Relaxed structures: Sr4SnP

In Sr4SnP, every Sr atom was replaced by Ca, Ba or La. Each began in the structure of Sr4SnP, and the atoms and the lattice relaxed within its symmetry.

Sr4SnP (P4/mmm), relaxed in LDA (GPAW):
{"group": "P4/mmm", "cell": {"a": 5.27, "c": 7.464}, "sites": [["P", "1d", 0.5, 0.5, 0.5], ["Sn", "1a", 0, 0, 0], ["Sr", "4i", 0, 0.5, 0.2638]]}

Sr4SnP (P4/mmm), relaxed in MS1 (VASP):
{"group": "P4/mmm", "cell": {"a": 5.419, "c": 7.675}, "sites": [["P", "1d", 0.5, 0.5, 0.5], ["Sn", "1a", 0, 0, 0], ["Sr", "4i", 0, 0.5, 0.263]]}

Sr4SnP (P4/mmm), relaxed in MS2 (VASP):
{"group": "P4/mmm", "cell": {"a": 5.39, "c": 7.636}, "sites": [["P", "1d", 0.5, 0.5, 0.5], ["Sn", "1a", 0, 0, 0], ["Sr", "4i", 0, 0.5, 0.2635]]}

Ca4SnP (P4/mmm), relaxed in LDA (GPAW):
{"group": "P4/mmm", "cell": {"a": 4.965, "c": 7.038}, "sites": [["Ca", "4i", 0, 0.5, 0.2635], ["P", "1d", 0.5, 0.5, 0.5], ["Sn", "1a", 0, 0, 0]]}

Ca4SnP (P4/mmm), relaxed in MS1 (VASP):
{"group": "P4/mmm", "cell": {"a": 5.114, "c": 7.25}, "sites": [["Ca", "4i", 0, 0.5, 0.2641], ["P", "1d", 0.5, 0.5, 0.5], ["Sn", "1a", 0, 0, 0]]}

Ca4SnP (P4/mmm), relaxed in MS2 (VASP):
{"group": "P4/mmm", "cell": {"a": 5.077, "c": 7.196}, "sites": [["Ca", "4i", 0, 0.5, 0.2632], ["P", "1d", 0.5, 0.5, 0.5], ["Sn", "1a", 0, 0, 0]]}

Ba4SnP (P4/mmm), relaxed in LDA (GPAW):
{"group": "P4/mmm", "cell": {"a": 5.527, "c": 7.817}, "sites": [["Ba", "4i", 0, 0.5, 0.2688], ["P", "1d", 0.5, 0.5, 0.5], ["Sn", "1a", 0, 0, 0]]}

Ba4SnP (P4/mmm), relaxed in MS1 (VASP):
{"group": "P4/mmm", "cell": {"a": 5.682, "c": 8.041}, "sites": [["Ba", "4i", 0, 0.5, 0.2666], ["P", "1d", 0.5, 0.5, 0.5], ["Sn", "1a", 0, 0, 0]]}

Ba4SnP (P4/mmm), relaxed in MS2 (VASP):
{"group": "P4/mmm", "cell": {"a": 5.645, "c": 7.989}, "sites": [["Ba", "4i", 0, 0.5, 0.2676], ["P", "1d", 0.5, 0.5, 0.5], ["Sn", "1a", 0, 0, 0]]}

La4SnP (P4/mmm), relaxed in PBEsol (our DFT code):
{"group": "P4/mmm", "cell": {"a": 5.074, "c": 7.339}, "sites": [["La", "4i", 0, 0.5, 0.2702], ["P", "1d", 0.5, 0.5, 0.5], ["Sn", "1a", 0, 0, 0]]}

La4SnP (P4/mmm), relaxed in MS1 (VASP):
{"group": "P4/mmm", "cell": {"a": 5.147, "c": 7.371}, "sites": [["La", "4i", 0, 0.5, 0.2674], ["P", "1d", 0.5, 0.5, 0.5], ["Sn", "1a", 0, 0, 0]]}

La4SnP (P4/mmm), relaxed in MS2 (VASP):
{"group": "P4/mmm", "cell": {"a": 5.129, "c": 7.36}, "sites": [["La", "4i", 0, 0.5, 0.2678], ["P", "1d", 0.5, 0.5, 0.5], ["Sn", "1a", 0, 0, 0]]}

Ba4SnP (P4/mmm), held on the lattice of Sr4SnP, relaxed in r2SCAN (our DFT code):
{"group": "P4/mmm", "cell": {"a": 5.392, "c": 7.644}, "sites": [["Ba", "4i", 0, 0.5, 0.2702], ["P", "1d", 0.5, 0.5, 0.5], ["Sn", "1a", 0, 0, 0]]}

Ba4SnP (P4/mmm), held on the lattice of Sr4SnP, relaxed in PBEsol (our DFT code):
{"group": "P4/mmm", "cell": {"a": 5.329, "c": 7.556}, "sites": [["Ba", "4i", 0, 0.5, 0.2714], ["P", "1d", 0.5, 0.5, 0.5], ["Sn", "1a", 0, 0, 0]]}

Ba4SnP (P4/mmm), held on the lattice of Sr4SnP, relaxed in LDA (GPAW):
{"group": "P4/mmm", "cell": {"a": 5.27, "c": 7.465}, "sites": [["Ba", "4i", 0, 0.5, 0.2712], ["P", "1d", 0.5, 0.5, 0.5], ["Sn", "1a", 0, 0, 0]]}

Ba4SnP (P4/mmm), held on the lattice of Sr4SnP, relaxed in MS1 (VASP):
{"group": "P4/mmm", "cell": {"a": 5.418, "c": 7.675}, "sites": [["Ba", "4i", 0, 0.5, 0.2687], ["P", "1d", 0.5, 0.5, 0.5], ["Sn", "1a", 0, 0, 0]]}

Ba4SnP (P4/mmm), held on the lattice of Sr4SnP, relaxed in MS2 (VASP):
{"group": "P4/mmm", "cell": {"a": 5.39, "c": 7.636}, "sites": [["Ba", "4i", 0, 0.5, 0.2701], ["P", "1d", 0.5, 0.5, 0.5], ["Sn", "1a", 0, 0, 0]]}
